V2NSb (P63/mmc)

V2NSb was built from V2NAs (P63/mmc) by replacing As by Sb.

r2SCAN: meta-GGA DFT (our DFT code), gave the structure
HSE06: hybrid DFT (our DFT code), relaxed for itself
PBEsol: plane-wave DFT (our DFT code), relaxed for itself
HISS+SOC: hybrid DFT (our DFT code), relaxed for itself

Computing times, on virtual CPUs of a shared AMD EPYC server
Method | k-points | One run
r2SCAN (our DFT code) | 15×15×4 | 58 s on 1 CPU
PBEsol (our DFT code) | 15×15×4 | 41 s on 1 CPU
TPSS (VASP) | 15×15×4 | not given
MS-PBEl (VASP) | 15×15×4 | not given
HSE06 (our DFT code) | 12×12×3 | 48 s on 6 CPUs
HISS+SOC (our DFT code) | 12×12×3 | 2.1 min on 16 CPUs
PBEsol+DMFT (w2dynamics) | 18×18×4 | not given
One run is the wall time to compute the 8-atom cell from scratch, at fixed geometry with those k-points, plus any analysis of its bands, orbitals and charges, which differs between methods. DMFT's k-points and times are for primitive cells, which can have fewer atoms, and one run covers its bands and all the iterations of its loop.

HSE06 tends to make a metal's bands too wide and its moments too large, so a GGA is often nearer to measurement. HISS+SOC tends to make a metal's bands too wide and its moments too large, so a GGA is often nearer to measurement. HISS is a doubly range-separated hybrid on PBE, with exact exchange only at middle range. The density of states is a broadened average over interpolated bands, and can be 20% or more from the value at the Fermi level itself.

The crystal is hexagonal (P63/mmc). Its primitive cell in extended XYZ format, in Å:
8
Lattice="3.1771 0 0 -1.5886 2.7515 0 0 0 12.3282" pbc="T T T"
N 0 0 0
N 0 0 6.164
V 0 1.834 7.039
V 1.589 0.917 5.289
V 1.589 0.917 0.875
V 0 1.834 11.453
Sb 0 1.834 3.082
Sb 1.589 0.917 9.246

At 0 K, PBEsol in the program Quantum ESPRESSO finds no imaginary vibration at the zone centre, though HSE06 finds it unstable, with imaginary vibration at the zone centre (down to 232i cm⁻¹).

Property | Method and value
Formation energy (eV/atom) | r2SCAN gives −0.593, HSE06 gives −0.583, PBEsol gives −0.655
Volume per atom (Å³) | r2SCAN gives 13.47, HSE06 gives 13.37, PBEsol gives 13.03, HISS+SOC gives 13.29
Bulk modulus (GPa) | PBEsol gives 149
Density of states at E_F (states/eV per atom) | r2SCAN gives 1.05, HSE06 gives 0.66, PBEsol gives 1.12, HISS+SOC gives 0.54
Shear modulus (GPa) | PBEsol gives 31
Debye temperature from elasticity (K) | PBEsol gives 289
Highest phonon at Γ (cm⁻¹) | PBEsol gives 587

It has no band gap in r2SCAN, and the states at the Fermi level are mainly V d. It has none in HSE06 or HISS+SOC either. The machine-learned potential PET-OMAD-S disagrees on the shear modulus, giving 51 GPa. Dynamical mean-field theory (PBEsol+DMFT in w2dynamics; U = 5.8 eV and J = 0.64 eV on V d; a static U of 6 eV on N p and 2 eV on Sb p) describes the paramagnet at 600 K. Such results depend on U and J, and some true Mott insulators stay metals. The paramagnet is a Fermi liquid. It has a mass enhancement of 1.4 and no large unscreened d moment.